Relaxed structures from a DFT study of interstitial O in WSe2 (P63/mmc)

They can include metastable forms and reference structures, such as a clean host or a free molecule. Learned potentials proposed many of the starting structures, and made any amorphous part.

A periodic cell (OSe36W18, charge -2), relaxed in r2SCAN+rVV10:
55
Lattice="9.9001 0 0 4.95 8.5737 0 0 0 13.1509" pbc="T T T"
Se 1.746 1.006 1.593
Se 4.956 0.967 1.584
Se 8.148 1.007 1.568
Se 3.305 3.815 1.594
Se 6.635 3.829 1.622
Se 9.899 3.829 1.555
Se 4.946 6.549 1.574
Se 11.52 6.646 1.599
Se 8.274 6.66 1.563
O 0.003 0.004 3.261
W 3.361 1.938 3.276
W 6.56 1.921 3.276
W 9.886 2.021 3.275
W 4.95 4.712 3.274
W 11.518 4.719 3.273
W 8.329 4.801 3.272
W 6.682 7.56 3.265
W 9.866 7.63 3.268
W 13.125 7.582 3.265
Se 6.638 3.829 4.929
Se 11.522 6.652 4.938
Se 1.744 1.003 4.955
Se 4.96 0.956 4.961
Se 8.163 1.007 4.97
Se 3.313 3.816 4.956
Se 9.898 3.835 4.99
Se 4.945 6.564 4.968
Se 8.274 6.667 4.974
Se 3.303 1.904 8.163
Se 6.593 1.911 8.175
Se 9.892 1.906 8.185
Se 4.942 4.756 8.177
Se 8.245 4.76 8.173
Se 11.557 4.763 8.192
Se 6.597 7.618 8.194
Se 9.892 7.621 8.186
Se 13.206 7.621 8.181
W 1.666 0.974 9.848
W 4.939 0.969 9.845
W 8.251 0.954 9.845
W 3.316 3.785 9.849
W 6.606 3.821 9.847
W 9.891 3.817 9.844
W 4.947 6.662 9.849
W 8.258 6.651 9.85
W 11.559 6.689 9.847
Se 3.306 1.902 11.532
Se 6.595 1.907 11.514
Se 9.892 1.906 11.508
Se 4.949 4.755 11.521
Se 8.25 4.753 11.522
Se 11.552 4.764 11.5
Se 6.597 7.619 11.502
Se 9.895 7.628 11.509
Se 13.205 7.625 11.514

A periodic cell (OSe36W18), relaxed in r2SCAN+rVV10:
55
Lattice="9.9001 0 0 4.95 8.5737 0 0 0 13.1509" pbc="T T T"
Se 4.956 0.944 1.614
Se 1.747 1.01 1.579
Se 8.15 1.019 1.57
Se 3.295 3.82 1.611
Se 6.613 3.82 1.603
Se 9.904 3.84 1.584
Se 4.958 6.552 1.57
Se 8.275 6.66 1.583
Se 11.546 6.665 1.574
W 3.329 1.921 3.274
W 6.562 1.932 3.275
W 9.901 1.985 3.274
W 4.954 4.715 3.274
W 8.265 4.772 3.274
W 11.533 4.783 3.273
W 6.671 7.582 3.273
W 9.91 7.591 3.273
W 13.132 7.581 3.27
O 4.948 8.571 3.27
Se 4.956 0.942 4.934
Se 3.296 3.821 4.936
Se 6.613 3.821 4.946
Se 1.751 1.007 4.97
Se 8.157 1.018 4.973
Se 9.905 3.839 4.964
Se 4.958 6.557 4.975
Se 8.276 6.659 4.964
Se 11.549 6.666 4.97
Se 3.3 1.905 8.183
Se 6.596 1.905 8.182
Se 9.898 1.903 8.186
Se 4.948 4.761 8.182
Se 8.248 4.761 8.187
Se 11.546 4.762 8.186
Se 6.596 7.621 8.186
Se 9.898 7.619 8.187
Se 13.2 7.621 8.186
W 1.656 0.958 9.845
W 4.955 0.958 9.845
W 8.253 0.959 9.845
W 3.306 3.815 9.844
W 6.602 3.814 9.845
W 9.904 3.813 9.846
W 4.955 6.67 9.846
W 8.253 6.673 9.845
W 11.555 6.673 9.845
Se 3.301 1.905 11.507
Se 6.596 1.905 11.508
Se 9.898 1.902 11.505
Se 4.948 4.758 11.508
Se 8.247 4.762 11.503
Se 11.548 4.762 11.503
Se 6.598 7.62 11.505
Se 9.898 7.618 11.504
Se 13.2 7.62 11.505

A periodic cell (OSe36W18, charge -1, atomic moments summing to 0.9 μB), relaxed in r2SCAN+rVV10:
55
Lattice="9.9001 0 0 4.95 8.5737 0 0 0 13.1509" pbc="T T T"
Se 1.748 1.012 1.585
Se 4.96 0.956 1.6
Se 8.159 1.008 1.57
Se 3.302 3.822 1.604
Se 6.623 3.825 1.609
Se 9.903 3.835 1.572
Se 4.95 6.557 1.573
Se 8.273 6.658 1.572
Se 11.53 6.656 1.585
W 3.346 1.931 3.272
W 6.566 1.93 3.272
W 9.896 2.001 3.275
W 4.955 4.715 3.273
W 8.295 4.785 3.272
W 11.522 4.755 3.273
W 6.678 7.57 3.269
W 9.884 7.606 3.27
W 13.122 7.575 3.271
O 14.847 8.57 3.269
Se 4.962 0.951 4.942
Se 3.305 3.82 4.943
Se 6.625 3.823 4.937
Se 1.749 1.008 4.959
Se 8.159 1.008 4.971
Se 9.902 3.837 4.974
Se 4.95 6.56 4.974
Se 8.273 6.66 4.969
Se 11.529 6.658 4.958
Se 3.301 1.906 8.178
Se 6.594 1.907 8.179
Se 9.897 1.903 8.185
Se 4.947 4.759 8.18
Se 8.247 4.762 8.184
Se 11.55 4.763 8.187
Se 6.596 7.62 8.187
Se 9.897 7.62 8.187
Se 13.201 7.621 8.185
W 1.658 0.961 9.847
W 4.952 0.962 9.846
W 8.252 0.958 9.845
W 3.309 3.808 9.847
W 6.602 3.815 9.846
W 9.902 3.814 9.846
W 4.954 6.667 9.848
W 8.254 6.669 9.847
W 11.557 6.677 9.847
Se 3.302 1.905 11.515
Se 6.596 1.905 11.512
Se 9.897 1.902 11.507
Se 4.949 4.757 11.515
Se 8.248 4.76 11.509
Se 11.549 4.763 11.505
Se 6.597 7.62 11.507
Se 9.899 7.621 11.508
Se 13.201 7.622 11.508

A periodic cell (OSe76W38, charge -1, atomic moments summing to 0.8 μB), relaxed in r2SCAN+rVV10:
115
Lattice="-11.5501 -8.5737 0 -13.2001 5.7158 0 -6.6001 0 -13.1509" pbc="T T T"
Se -16.391 -7.559 -11.562
Se -18.142 -4.733 -11.565
Se -9.919 -1.918 -11.56
Se -8.344 1.014 -11.564
Se -19.797 3.692 -11.561
Se -16.473 3.798 -11.567
Se -24.75 -4.761 -11.526
Se -21.456 -4.738 -11.533
Se -14.83 -4.74 -11.535
Se -26.371 -1.903 -11.534
Se -23.095 -1.905 -11.535
Se -19.793 -1.906 -11.526
Se -16.487 -1.91 -11.528
Se -13.195 -1.896 -11.531
Se -21.461 0.934 -11.532
Se -18.135 0.934 -11.532
Se -14.854 0.95 -11.529
Se -24.745 0.952 -11.528
Se -11.567 0.955 -11.531
W -18.139 -6.57 -9.864
W -14.783 -6.628 -9.862
W -26.408 -3.813 -9.863
W -23.099 -3.797 -9.863
W -19.779 -3.809 -9.862
W -16.505 -3.813 -9.862
W -13.192 -3.795 -9.862
W -24.733 -0.953 -9.862
W -21.45 -0.958 -9.863
W -18.135 -0.955 -9.862
W -11.539 -0.96 -9.862
W -8.319 -0.995 -9.862
W -14.842 -0.949 -9.862
O -6.597 0.002 -9.864
W -19.8 1.838 -9.862
W -23.106 1.918 -9.862
W -16.492 1.922 -9.863
W -13.209 1.905 -9.863
W -9.951 1.947 -9.864
W -18.067 4.724 -9.863
Se -16.392 -7.559 -8.162
Se -11.546 -4.763 -8.196
Se -21.457 -4.739 -8.192
Se -18.143 -4.734 -8.159
Se -14.831 -4.74 -8.189
Se -26.372 -1.904 -8.19
Se -23.096 -1.905 -8.19
Se -19.794 -1.906 -8.198
Se -16.488 -1.91 -8.196
Se -13.195 -1.897 -8.193
Se -9.918 -1.918 -8.164
Se -21.462 0.933 -8.192
Se -18.134 0.934 -8.193
Se -14.854 0.95 -8.197
Se -11.566 0.956 -8.195
Se -8.342 1.016 -8.162
Se -19.796 3.693 -8.163
Se -16.474 3.799 -8.159
Se -13.201 3.813 -8.2
Se -18.149 -6.666 -4.959
Se -14.848 -6.667 -4.956
Se -11.548 -6.667 -4.952
Se -23.101 -3.809 -4.953
Se -19.801 -3.809 -4.953
Se -16.498 -3.809 -4.956
Se -13.198 -3.811 -4.954
Se -9.899 -3.81 -4.954
Se -21.451 -0.952 -4.953
Se -18.149 -0.952 -4.954
Se -14.847 -0.953 -4.955
Se -11.55 -0.952 -4.954
Se -8.248 -0.951 -4.958
Se -4.95 -0.952 -4.958
Se -19.799 1.901 -4.956
Se -16.5 1.906 -4.953
Se -13.2 1.908 -4.954
Se -9.902 1.908 -4.955
Se -14.849 4.768 -4.95
W -13.201 -7.619 -3.284
W -21.453 -4.764 -3.286
W -18.15 -4.764 -3.289
W -14.85 -4.767 -3.289
W -11.55 -4.765 -3.286
W -8.25 -4.765 -3.287
W -23.099 -1.907 -3.284
W -19.8 -1.906 -3.288
W -16.499 -1.905 -3.288
W -13.2 -1.907 -3.287
W -9.899 -1.906 -3.289
W -6.601 -1.91 -3.291
W -14.851 0.949 -3.288
W -18.151 0.951 -3.287
W -11.551 0.951 -3.288
W -8.25 0.953 -3.292
W -4.95 0.953 -3.291
W -16.502 3.81 -3.288
W -13.2 3.811 -3.284
Se -14.853 -6.667 -1.62
Se -11.548 -6.668 -1.616
Se -23.099 -3.809 -1.616
Se -19.799 -3.81 -1.622
Se -16.498 -3.809 -1.622
Se -13.201 -3.811 -1.62
Se -9.9 -3.808 -1.62
Se -6.599 -3.81 -1.621
Se -21.447 -0.951 -1.619
Se -18.149 -0.953 -1.621
Se -14.849 -0.952 -1.62
Se -11.55 -0.952 -1.622
Se -8.248 -0.951 -1.624
Se -4.953 -0.951 -1.624
Se -16.5 1.906 -1.621
Se -13.2 1.905 -1.621
Se -9.9 1.905 -1.623
Se -6.599 1.908 -1.623
Se -14.851 4.765 -1.619

A periodic cell (OSe76W38), relaxed in r2SCAN+rVV10:
115
Lattice="-11.5501 -8.5737 0 -13.2001 5.7158 0 -6.6001 0 -13.1509" pbc="T T T"
Se -16.389 -7.556 -11.559
Se -18.145 -4.741 -11.557
Se -9.914 -1.913 -11.555
Se -8.355 1.018 -11.561
Se -19.796 3.686 -11.559
Se -16.48 3.802 -11.557
Se -24.752 -4.761 -11.524
Se -21.459 -4.737 -11.526
Se -14.831 -4.737 -11.527
Se -26.371 -1.902 -11.527
Se -23.098 -1.904 -11.534
Se -19.796 -1.908 -11.523
Se -16.489 -1.91 -11.526
Se -13.194 -1.892 -11.524
Se -21.46 0.932 -11.526
Se -18.134 0.93 -11.528
Se -24.742 0.958 -11.523
Se -14.858 0.951 -11.526
Se -11.574 0.957 -11.527
W -18.146 -6.582 -9.861
W -14.786 -6.631 -9.861
W -26.408 -3.817 -9.862
W -23.105 -3.795 -9.861
W -19.783 -3.813 -9.861
W -16.506 -3.814 -9.861
W -13.188 -3.793 -9.861
W -24.731 -0.952 -9.861
W -21.457 -0.965 -9.861
W -18.137 -0.966 -9.861
W -14.848 -0.951 -9.86
W -11.537 -0.956 -9.86
W -8.319 -0.993 -9.861
O -6.598 0.001 -9.862
W -19.796 1.835 -9.86
W -23.099 1.92 -9.86
W -16.498 1.918 -9.861
W -13.216 1.905 -9.861
W -9.958 1.943 -9.861
W -18.074 4.723 -9.861
Se -16.389 -7.556 -8.162
Se -11.543 -4.758 -8.198
Se -21.459 -4.737 -8.196
Se -18.144 -4.74 -8.165
Se -14.831 -4.738 -8.196
Se -26.371 -1.904 -8.195
Se -23.099 -1.904 -8.188
Se -19.796 -1.907 -8.199
Se -16.49 -1.911 -8.195
Se -13.195 -1.894 -8.196
Se -9.913 -1.913 -8.164
Se -21.46 0.931 -8.195
Se -18.133 0.929 -8.195
Se -14.858 0.951 -8.197
Se -11.575 0.957 -8.195
Se -8.353 1.018 -8.162
Se -19.795 3.687 -8.162
Se -16.48 3.802 -8.166
Se -13.203 3.812 -8.199
Se -18.149 -6.668 -4.954
Se -14.847 -6.668 -4.95
Se -16.499 -3.81 -4.95
Se -18.149 -0.953 -4.952
Se -14.848 -0.952 -4.952
Se -11.55 -0.952 -4.95
Se -8.248 -0.952 -4.954
Se -4.95 -0.953 -4.954
Se -19.8 1.901 -4.951
Se -9.903 1.907 -4.95
Se -11.549 -6.668 -4.947
Se -23.102 -3.81 -4.947
Se -19.802 -3.811 -4.949
Se -13.198 -3.812 -4.95
Se -9.9 -3.811 -4.949
Se -21.451 -0.954 -4.949
Se -16.5 1.906 -4.949
Se -13.2 1.908 -4.95
Se -14.848 4.766 -4.946
W -13.2 -7.619 -3.283
W -21.452 -4.763 -3.285
W -18.15 -4.763 -3.289
W -14.85 -4.763 -3.287
W -11.549 -4.763 -3.285
W -8.249 -4.763 -3.287
W -23.099 -1.904 -3.283
W -19.799 -1.905 -3.288
W -16.498 -1.904 -3.288
W -13.199 -1.906 -3.287
W -9.899 -1.904 -3.288
W -6.6 -1.906 -3.29
W -18.15 0.952 -3.287
W -14.849 0.952 -3.288
W -11.551 0.953 -3.287
W -8.25 0.954 -3.29
W -4.95 0.954 -3.29
W -16.5 3.812 -3.287
W -13.2 3.811 -3.283
Se -14.854 -6.667 -1.624
Se -11.549 -6.669 -1.62
Se -23.1 -3.81 -1.62
Se -19.799 -3.81 -1.625
Se -16.5 -3.81 -1.625
Se -13.201 -3.811 -1.624
Se -9.899 -3.808 -1.624
Se -6.599 -3.81 -1.624
Se -21.446 -0.951 -1.622
Se -18.149 -0.954 -1.624
Se -14.848 -0.953 -1.624
Se -11.55 -0.953 -1.624
Se -8.249 -0.952 -1.627
Se -4.952 -0.952 -1.626
Se -16.5 1.905 -1.625
Se -13.2 1.903 -1.622
Se -9.9 1.903 -1.624
Se -6.6 1.906 -1.626
Se -14.851 4.763 -1.62

A periodic cell (OSe36W18), relaxed in HSE06:
55
Lattice="9.9001 0 0 4.95 8.5737 0 0 0 13.1509" pbc="T T T"
Se 4.955 0.942 1.623
Se 1.747 1.009 1.588
Se 8.149 1.019 1.579
Se 3.294 3.82 1.621
Se 6.613 3.819 1.612
Se 9.903 3.839 1.595
Se 4.957 6.551 1.578
Se 8.274 6.659 1.594
Se 11.546 6.665 1.585
W 3.33 1.922 3.274
W 6.563 1.933 3.275
W 9.902 1.985 3.274
W 4.955 4.715 3.274
W 8.265 4.772 3.274
W 11.534 4.783 3.273
W 6.671 7.583 3.273
W 9.91 7.592 3.273
W 13.134 7.582 3.27
O 4.948 8.571 3.27
Se 4.955 0.94 4.925
Se 3.295 3.821 4.927
Se 6.613 3.82 4.937
Se 1.75 1.006 4.962
Se 8.156 1.017 4.964
Se 9.904 3.838 4.952
Se 4.957 6.556 4.966
Se 8.274 6.659 4.953
Se 11.548 6.665 4.959
Se 3.301 1.906 8.194
Se 6.597 1.905 8.193
Se 9.899 1.904 8.195
Se 4.949 4.763 8.193
Se 8.248 4.762 8.196
Se 11.548 4.763 8.195
Se 6.598 7.621 8.195
Se 9.899 7.62 8.196
Se 13.2 7.621 8.195
W 1.655 0.957 9.845
W 4.955 0.957 9.845
W 8.253 0.958 9.845
W 3.305 3.815 9.844
W 6.601 3.813 9.845
W 9.903 3.813 9.846
W 4.954 6.671 9.846
W 8.253 6.673 9.845
W 11.555 6.673 9.845
Se 3.301 1.906 11.496
Se 6.598 1.905 11.496
Se 9.899 1.903 11.496
Se 4.949 4.76 11.497
Se 8.248 4.762 11.494
Se 11.55 4.762 11.494
Se 6.599 7.621 11.496
Se 9.899 7.619 11.495
Se 13.2 7.621 11.496

A periodic cell (OSe36W18, charge -1, net moment 1 μB), relaxed in HSE06:
55
Lattice="9.9001 0 0 4.95 8.5737 0 0 0 13.1509" pbc="T T T"
Se 1.747 1.011 1.594
Se 4.96 0.954 1.609
Se 8.157 1.007 1.579
Se 3.3 3.822 1.613
Se 6.623 3.824 1.618
Se 9.902 3.834 1.583
Se 4.949 6.556 1.581
Se 8.271 6.658 1.583
Se 11.529 6.655 1.596
W 3.347 1.932 3.272
W 6.566 1.931 3.272
W 9.897 2.001 3.275
W 4.956 4.715 3.273
W 8.295 4.786 3.272
W 11.523 4.755 3.273
W 6.678 7.571 3.269
W 9.885 7.606 3.27
W 13.123 7.576 3.271
O 14.847 8.57 3.269
Se 4.961 0.949 4.933
Se 1.748 1.008 4.95
Se 3.304 3.82 4.934
Se 6.625 3.823 4.928
Se 11.528 6.657 4.947
Se 8.158 1.007 4.962
Se 9.901 3.835 4.963
Se 4.949 6.559 4.966
Se 8.272 6.66 4.957
Se 3.301 1.906 8.19
Se 6.595 1.907 8.19
Se 9.898 1.904 8.194
Se 4.947 4.761 8.191
Se 8.247 4.763 8.194
Se 11.552 4.763 8.196
Se 6.597 7.62 8.196
Se 9.898 7.621 8.196
Se 13.202 7.621 8.194
W 1.657 0.96 9.847
W 4.951 0.961 9.846
W 8.252 0.957 9.845
W 3.308 3.808 9.847
W 6.602 3.814 9.846
W 9.901 3.814 9.846
W 4.953 6.668 9.848
W 8.253 6.669 9.847
W 11.556 6.676 9.847
Se 3.303 1.905 11.504
Se 6.598 1.905 11.501
Se 9.898 1.904 11.498
Se 4.95 4.758 11.504
Se 8.249 4.76 11.5
Se 11.551 4.763 11.495
Se 6.598 7.62 11.498
Se 9.899 7.623 11.498
Se 13.202 7.622 11.499

A periodic cell (OSe36W18, charge -2), relaxed in HSE06:
55
Lattice="9.9001 0 0 4.95 8.5737 0 0 0 13.1509" pbc="T T T"
Se 1.746 1.008 1.601
Se 4.958 0.969 1.591
Se 8.154 1.003 1.577
Se 3.308 3.816 1.604
Se 6.634 3.83 1.634
Se 9.898 3.824 1.569
Se 4.944 6.556 1.582
Se 11.518 6.645 1.618
Se 8.269 6.661 1.578
O 0 0.001 3.263
W 3.368 1.941 3.274
W 6.561 1.92 3.273
W 9.885 2.014 3.274
W 4.95 4.715 3.273
W 11.516 4.714 3.274
W 8.336 4.803 3.272
W 6.676 7.561 3.267
W 9.86 7.635 3.268
W 13.127 7.582 3.269
Se 1.743 1.005 4.943
Se 3.314 3.814 4.945
Se 6.638 3.827 4.913
Se 11.517 6.65 4.923
Se 4.96 0.958 4.951
Se 8.161 1.004 4.96
Se 9.896 3.828 4.976
Se 4.943 6.563 4.961
Se 8.27 6.667 4.961
Se 3.302 1.906 8.18
Se 6.595 1.911 8.19
Se 9.893 1.906 8.193
Se 4.945 4.758 8.191
Se 8.246 4.762 8.185
Se 11.557 4.763 8.201
Se 6.598 7.619 8.201
Se 9.895 7.623 8.197
Se 13.206 7.622 8.19
W 1.663 0.97 9.848
W 4.939 0.968 9.846
W 8.252 0.953 9.845
W 3.314 3.789 9.849
W 6.606 3.82 9.847
W 9.891 3.816 9.845
W 4.947 6.665 9.849
W 8.256 6.654 9.85
W 11.56 6.686 9.847
Se 3.305 1.902 11.516
Se 6.597 1.907 11.501
Se 9.894 1.906 11.5
Se 4.95 4.757 11.507
Se 8.251 4.755 11.51
Se 11.552 4.763 11.491
Se 6.598 7.619 11.495
Se 9.897 7.628 11.498
Se 13.205 7.625 11.504

A periodic cell (OSe36W18), relaxed in DD-RSH-CAM:
55
Lattice="9.9001 0 0 4.95 8.5737 0 0 0 13.1509" pbc="T T T"
Se 4.957 0.944 1.62
Se 1.749 1.012 1.581
Se 8.156 1.018 1.573
Se 3.296 3.821 1.618
Se 6.611 3.819 1.609
Se 9.903 3.836 1.593
Se 4.958 6.555 1.574
Se 8.27 6.66 1.591
Se 11.548 6.666 1.585
W 3.329 1.922 3.273
W 6.567 1.931 3.273
W 9.902 1.978 3.273
W 4.956 4.718 3.273
W 8.264 4.772 3.273
W 11.533 4.783 3.273
W 6.664 7.585 3.272
W 9.908 7.59 3.272
W 13.137 7.584 3.272
O 14.846 8.57 3.271
Se 4.957 0.943 4.925
Se 3.296 3.821 4.928
Se 6.612 3.818 4.938
Se 1.75 1.009 4.965
Se 8.158 1.016 4.969
Se 9.903 3.835 4.953
Se 4.958 6.557 4.971
Se 8.27 6.66 4.953
Se 11.549 6.666 4.96
Se 3.301 1.905 8.191
Se 6.597 1.905 8.191
Se 9.899 1.904 8.191
Se 4.948 4.761 8.191
Se 8.248 4.761 8.193
Se 11.548 4.763 8.193
Se 6.597 7.621 8.191
Se 9.899 7.62 8.193
Se 13.2 7.621 8.192
W 1.655 0.957 9.846
W 4.954 0.957 9.846
W 8.253 0.958 9.846
W 3.305 3.815 9.845
W 6.602 3.813 9.846
W 9.904 3.813 9.847
W 4.954 6.671 9.846
W 8.253 6.673 9.845
W 11.555 6.673 9.846
Se 3.301 1.905 11.5
Se 6.597 1.905 11.5
Se 9.899 1.903 11.501
Se 4.949 4.76 11.501
Se 8.247 4.762 11.498
Se 11.549 4.762 11.499
Se 6.598 7.62 11.501
Se 9.898 7.619 11.499
Se 13.2 7.621 11.5

A periodic cell (OSe36W18, charge -1, net moment 1 μB), relaxed in DD-RSH-CAM:
55
Lattice="9.9001 0 0 4.95 8.5737 0 0 0 13.1509" pbc="T T T"
Se 1.747 1.01 1.59
Se 4.961 0.956 1.606
Se 8.159 1.006 1.575
Se 3.302 3.823 1.611
Se 6.622 3.825 1.617
Se 9.902 3.831 1.583
Se 4.949 6.56 1.577
Se 8.27 6.659 1.584
Se 11.53 6.656 1.597
W 3.348 1.932 3.272
W 6.566 1.931 3.271
W 9.899 1.993 3.274
W 4.956 4.716 3.273
W 8.297 4.785 3.272
W 11.521 4.753 3.273
W 6.674 7.576 3.269
W 9.882 7.606 3.27
W 13.127 7.579 3.271
O 14.846 8.569 3.27
Se 4.962 0.951 4.935
Se 3.305 3.82 4.935
Se 6.624 3.823 4.927
Se 11.53 6.658 4.946
Se 1.748 1.008 4.953
Se 8.16 1.006 4.965
Se 9.901 3.832 4.962
Se 4.949 6.562 4.969
Se 8.27 6.661 4.957
Se 3.3 1.906 8.189
Se 6.596 1.907 8.189
Se 9.898 1.904 8.191
Se 4.948 4.761 8.19
Se 8.247 4.762 8.192
Se 11.55 4.762 8.193
Se 6.597 7.62 8.192
Se 9.898 7.621 8.193
Se 13.201 7.621 8.191
W 1.656 0.959 9.847
W 4.952 0.96 9.846
W 8.253 0.957 9.846
W 3.307 3.811 9.847
W 6.602 3.814 9.847
W 9.902 3.813 9.847
W 4.953 6.67 9.848
W 8.253 6.671 9.847
W 11.556 6.675 9.847
Se 3.302 1.905 11.505
Se 6.597 1.905 11.503
Se 9.898 1.903 11.502
Se 4.949 4.758 11.505
Se 8.248 4.76 11.502
Se 11.55 4.762 11.5
Se 6.598 7.62 11.502
Se 9.899 7.622 11.501
Se 13.201 7.621 11.503

A periodic cell (OSe36W18, charge -2), relaxed in DD-RSH-CAM:
55
Lattice="9.9001 0 0 4.95 8.5737 0 0 0 13.1509" pbc="T T T"
Se 1.745 1.007 1.596
Se 4.958 0.969 1.588
Se 8.155 1.003 1.572
Se 3.308 3.816 1.601
Se 6.634 3.83 1.63
Se 9.899 3.824 1.566
Se 4.945 6.557 1.577
Se 11.52 6.646 1.613
Se 8.269 6.661 1.575
O 0.001 0.001 3.263
W 3.364 1.939 3.274
W 6.563 1.919 3.273
W 9.886 2.011 3.274
W 4.95 4.718 3.274
W 11.517 4.717 3.274
W 8.334 4.802 3.272
W 6.674 7.562 3.267
W 9.862 7.632 3.268
W 13.13 7.583 3.269
Se 1.742 1.005 4.947
Se 3.314 3.814 4.948
Se 6.637 3.827 4.917
Se 11.52 6.651 4.927
Se 4.96 0.958 4.953
Se 8.162 1.003 4.965
Se 9.897 3.829 4.978
Se 4.944 6.564 4.966
Se 8.27 6.667 4.963
Se 3.302 1.905 8.176
Se 6.595 1.911 8.185
Se 9.893 1.906 8.19
Se 4.944 4.757 8.186
Se 8.246 4.761 8.182
Se 11.557 4.763 8.197
Se 6.597 7.618 8.198
Se 9.894 7.622 8.193
Se 13.206 7.622 8.187
W 1.663 0.97 9.848
W 4.94 0.968 9.846
W 8.252 0.953 9.845
W 3.314 3.789 9.849
W 6.606 3.82 9.847
W 9.892 3.816 9.845
W 4.947 6.665 9.849
W 8.257 6.654 9.85
W 11.56 6.686 9.847
Se 3.305 1.902 11.52
Se 6.596 1.907 11.505
Se 9.893 1.906 11.503
Se 4.949 4.756 11.512
Se 8.25 4.754 11.514
Se 11.552 4.763 11.495
Se 6.598 7.619 11.499
Se 9.897 7.628 11.502
Se 13.205 7.624 11.508
